Relaxed structures: K2NaInAs2

One point defect at a time was put into K2NaInAs2: In-on-K antisite; K-on-In antisite; Na interstitial. The perfect cell has 24 atoms. Its lattice was held, and the atoms relaxed.

K2NaInAs2 (C2/c), relaxed in r2SCAN:
{"group": "C2/c", "cell": {"a": 9.586, "b": 15.315, "c": 6.771, "beta": 134.94}, "sites": [["As", "8f", 0.25, 0.149, 0.782], ["In", "4e", 0, 0.25, 0.75], ["K", "8f", 0.2499, 0.0751, 0.2597], ["Na", "4e", 0, 0.25, 0.25]]}

A neutral In-on-K antisite in K2NaInAs2 (C2/c), 24-atom cell, relaxed in r2SCAN:
24
Lattice="3.3853 -7.6573 -3.3929 3.3853 7.6573 -3.3929 6.7706 0 6.7858" pbc="T T T"
Na 6.774 0.064 -5.043
As 8.681 -1.555 -3.406
As 4.766 1.531 -3.411
K 5.203 4.858 -3.4
K 5.12 -2.698 -3.274
Na 6.787 0.137 -1.781
In 10.145 -0.067 -1.671
In 3.337 0.013 -1.713
K 5.129 2.674 -0.061
K 8.525 4.919 -0.127
As 8.16 -6.064 0.016
K 8.321 -2.643 0
As 11.621 -1.555 0.023
As 4.91 -1.465 -0.019
As 1.89 1.566 0.011
As 8.686 1.556 -0.032
In 5.329 -5.109 0.064
In 3.358 -0.012 1.667
In 10.118 -0.024 1.706
Na 6.758 0.062 1.687
K 8.525 -4.989 3.444
As 8.608 -1.553 3.396
K 8.381 2.728 3.397
Na 6.747 -0.033 5.135

A neutral In-on-K antisite in K2NaInAs2 (C2/c), 24-atom cell, relaxed in PBEsol:
24
Lattice="3.3617 -7.6273 -3.3685 3.3617 7.6273 -3.3685 6.7251 0 6.7385" pbc="T T T"
Na 6.728 0.059 -5.006
As 8.625 -1.562 -3.378
As 4.743 1.55 -3.378
K 5.151 4.853 -3.371
K 5.078 -2.687 -3.258
Na 6.741 0.124 -1.758
In 10.076 -0.052 -1.663
In 3.324 0.011 -1.692
K 5.088 2.676 -0.05
K 8.461 4.902 -0.125
As 8.11 -6.028 0.011
In 5.25 -5.105 0.022
K 8.274 -2.644 0
As 11.535 -1.56 0.027
As 4.871 -1.519 -0.019
As 1.89 1.583 0.03
As 8.63 1.577 -0.037
In 3.347 -0.019 1.661
In 10.05 -0.013 1.696
Na 6.714 0.054 1.67
K 8.459 -4.963 3.417
As 8.561 -1.556 3.378
K 8.335 2.718 3.374
Na 6.704 -0.025 5.1

A neutral K-on-In antisite in K2NaInAs2 (C2/c), 24-atom cell, spin-polarized, relaxed in r2SCAN:
24
Lattice="3.3853 -7.6573 -3.3929 3.3853 7.6573 -3.3929 6.7706 0 6.7858" pbc="T T T"
Na 6.771 0.045 -5.089
K 5.194 -2.703 -3.354
As 4.862 1.531 -3.38
K 4.962 4.954 -3.432
In 3.385 -0.028 -1.696
Na 6.764 -0.002 -1.689
K 10.156 0.073 -1.697
As 5.15 6.002 -0.229
K 5.037 -4.932 -0.072
K 5.146 2.681 -0.102
K 8.478 -2.689 -0.024
As 4.856 -1.573 -0.009
As 1.909 1.531 -0.013
K 8.449 4.968 0.024
As 11.777 -1.655 0.229
As 8.512 1.689 0.273
Na 6.771 -0.082 1.696
In 3.382 -0.007 1.695
In 10.159 -0.007 1.697
As 5.029 1.689 3.12
As 8.685 -1.573 3.402
K 8.504 -4.932 3.465
K 8.396 2.681 3.495
Na 6.777 -0.002 5.082

A neutral K-on-In antisite in K2NaInAs2 (C2/c), 24-atom cell, spin-polarized, relaxed in PBEsol:
24
Lattice="3.3617 -7.6273 -3.3685 3.3617 7.6273 -3.3685 6.7251 0 6.7385" pbc="T T T"
Na 6.724 0.037 -5.052
As 4.826 1.544 -3.358
K 4.925 4.938 -3.397
K 5.16 -2.69 -3.34
In 3.362 -0.019 -1.684
Na 6.731 -0.003 -1.677
K 10.086 0.067 -1.683
As 5.121 5.953 -0.227
K 5.017 -4.902 -0.071
K 5.117 2.665 -0.094
K 8.433 -2.689 -0.026
As 4.817 -1.576 -0.009
As 1.898 1.544 -0.01
K 8.378 4.938 0.028
As 11.69 -1.674 0.229
As 8.469 1.699 0.275
Na 6.724 -0.07 1.685
In 3.355 -0.008 1.696
In 10.094 -0.008 1.674
As 4.979 1.699 3.095
K 8.432 -4.902 3.441
As 8.632 -1.576 3.379
K 8.332 2.665 3.464
Na 6.718 -0.003 5.048

A neutral Na interstitial in K2NaInAs2 (C2/c), 24-atom cell, relaxed in r2SCAN:
25
Lattice="3.3853 -7.6573 -3.3929 3.3853 7.6573 -3.3929 6.7706 0 6.7858" pbc="T T T"
Na 6.771 -0.17 -5.089
K 5.126 -2.698 -3.352
As 4.917 1.437 -3.412
K 5.03 4.96 -3.434
In 3.385 -0.088 -1.696
Na 6.853 -0.014 -1.694
In 10.156 0.053 -1.697
K 4.935 2.591 -0.295
K 4.992 -5.011 -0.018
As 11.587 -1.677 0.02
As 4.897 -1.524 0.008
As 1.854 1.437 0.019
As 5.34 5.981 -0.021
As 8.617 1.732 0.082
K 8.135 -2.552 0.275
In 3.416 0.015 1.739
In 10.126 0.015 1.653
Na 6.771 0.234 1.696
Na 6.771 3.974 1.696
K 5.407 -2.552 3.118
As 4.925 1.732 3.31
K 8.549 -5.011 3.411
As 8.644 -1.524 3.385
K 8.606 2.591 3.688
Na 6.688 -0.014 5.087

A neutral Na interstitial in K2NaInAs2 (C2/c), 24-atom cell, relaxed in PBEsol:
25
Lattice="3.3617 -7.6273 -3.3685 3.3617 7.6273 -3.3685 6.7251 0 6.7385" pbc="T T T"
Na 6.724 -0.167 -5.052
As 4.881 1.449 -3.39
K 5.01 4.943 -3.41
K 5.075 -2.685 -3.326
In 3.362 -0.086 -1.684
Na 6.801 -0.017 -1.682
In 10.086 0.044 -1.683
K 4.88 2.59 -0.306
K 4.962 -4.992 -0.019
As 11.503 -1.678 0.02
As 4.861 -1.534 0.011
As 1.843 1.449 0.022
As 5.308 5.949 -0.018
As 8.571 1.728 0.061
K 8.077 -2.542 0.282
In 10.055 0.016 1.641
In 3.394 0.016 1.729
Na 6.724 0.247 1.685
Na 6.724 3.937 1.685
K 5.371 -2.542 3.088
As 4.878 1.728 3.309
K 8.487 -4.992 3.389
As 8.588 -1.534 3.359
K 8.569 2.59 3.676
Na 6.648 -0.017 5.052
